Relaxed structures: NdMgPO

In NdMgPO, every Nd atom was replaced by La, Pr or Sm. Each began in the structure of NdMgPO, and the atoms and the lattice relaxed within its symmetry.

LaMgPO (R-3m), relaxed in PBEsol (VASP):
{"group": "R-3m", "cell": {"a": 4.131, "c": 31.419}, "sites": [["La", "6c", 0, 0, 0.1197], ["Mg", "6c", 0, 0, 0.3034], ["O", "6c", 0, 0, 0.1946], ["P", "6c", 0, 0, 0.3883]]}
